Relaxed structures: GeHfO3

Hydrostatic pressure was applied to GeHfO3. The atoms and the lattice relaxed at each pressure.

GeHfO3 (Pm-3m), unstable to distortion according to a learned potential, relaxed in HSE06:
{"group": "Pm-3m", "cell": {"a": 4.076}, "sites": [["Ge", "1a", 0, 0, 0], ["Hf", "1b", 0.5, 0.5, 0.5], ["O", "3c", 0, 0.5, 0.5]]}

GeHfO3 (Pm-3m), unstable to distortion according to a learned potential, relaxed in r2SCAN:
{"group": "Pm-3m", "cell": {"a": 4.079}, "sites": [["Ge", "1a", 0, 0, 0], ["Hf", "1b", 0.5, 0.5, 0.5], ["O", "3c", 0, 0.5, 0.5]]}

GeHfO3 (Pm-3m), at 3 GPa, relaxed in HSE06:
{"group": "Pm-3m", "cell": {"a": 4.054}, "sites": [["Ge", "1a", 0, 0, 0], ["Hf", "1b", 0.5, 0.5, 0.5], ["O", "3c", 0, 0.5, 0.5]]}

GeHfO3 (Pm-3m), at 3 GPa, relaxed in PBEsol:
{"group": "Pm-3m", "cell": {"a": 4.043}, "sites": [["Ge", "1a", 0, 0, 0], ["Hf", "1b", 0.5, 0.5, 0.5], ["O", "3c", 0, 0.5, 0.5]]}

GeHfO3 (Pm-3m), at 3 GPa, relaxed in r2SCAN:
{"group": "Pm-3m", "cell": {"a": 4.057}, "sites": [["Ge", "1a", 0, 0, 0], ["Hf", "1b", 0.5, 0.5, 0.5], ["O", "3c", 0, 0.5, 0.5]]}

GeHfO3 (Pm-3m), at 6 GPa, relaxed in HSE06:
{"group": "Pm-3m", "cell": {"a": 4.034}, "sites": [["Ge", "1a", 0, 0, 0], ["Hf", "1b", 0.5, 0.5, 0.5], ["O", "3c", 0, 0.5, 0.5]]}

GeHfO3 (Pm-3m), at 6 GPa, relaxed in PBEsol:
{"group": "Pm-3m", "cell": {"a": 4.023}, "sites": [["Ge", "1a", 0, 0, 0], ["Hf", "1b", 0.5, 0.5, 0.5], ["O", "3c", 0, 0.5, 0.5]]}

GeHfO3 (Pm-3m), at 6 GPa, relaxed in r2SCAN:
{"group": "Pm-3m", "cell": {"a": 4.037}, "sites": [["Ge", "1a", 0, 0, 0], ["Hf", "1b", 0.5, 0.5, 0.5], ["O", "3c", 0, 0.5, 0.5]]}

GeHfO3 (Pm-3m), at 9 GPa, relaxed in HSE06:
{"group": "Pm-3m", "cell": {"a": 4.015}, "sites": [["Ge", "1a", 0, 0, 0], ["Hf", "1b", 0.5, 0.5, 0.5], ["O", "3c", 0, 0.5, 0.5]]}

GeHfO3 (Pm-3m), at 9 GPa, relaxed in PBEsol:
{"group": "Pm-3m", "cell": {"a": 4.004}, "sites": [["Ge", "1a", 0, 0, 0], ["Hf", "1b", 0.5, 0.5, 0.5], ["O", "3c", 0, 0.5, 0.5]]}

GeHfO3 (Pm-3m), at 9 GPa, relaxed in r2SCAN:
{"group": "Pm-3m", "cell": {"a": 4.018}, "sites": [["Ge", "1a", 0, 0, 0], ["Hf", "1b", 0.5, 0.5, 0.5], ["O", "3c", 0, 0.5, 0.5]]}

GeHfO3 (Pm-3m), at 12 GPa, relaxed in HSE06:
{"group": "Pm-3m", "cell": {"a": 3.997}, "sites": [["Ge", "1a", 0, 0, 0], ["Hf", "1b", 0.5, 0.5, 0.5], ["O", "3c", 0, 0.5, 0.5]]}

GeHfO3 (Pm-3m), at 12 GPa, relaxed in PBEsol:
{"group": "Pm-3m", "cell": {"a": 3.986}, "sites": [["Ge", "1a", 0, 0, 0], ["Hf", "1b", 0.5, 0.5, 0.5], ["O", "3c", 0, 0.5, 0.5]]}

GeHfO3 (Pm-3m), at 12 GPa, relaxed in r2SCAN:
{"group": "Pm-3m", "cell": {"a": 4.0}, "sites": [["Ge", "1a", 0, 0, 0], ["Hf", "1b", 0.5, 0.5, 0.5], ["O", "3c", 0, 0.5, 0.5]]}
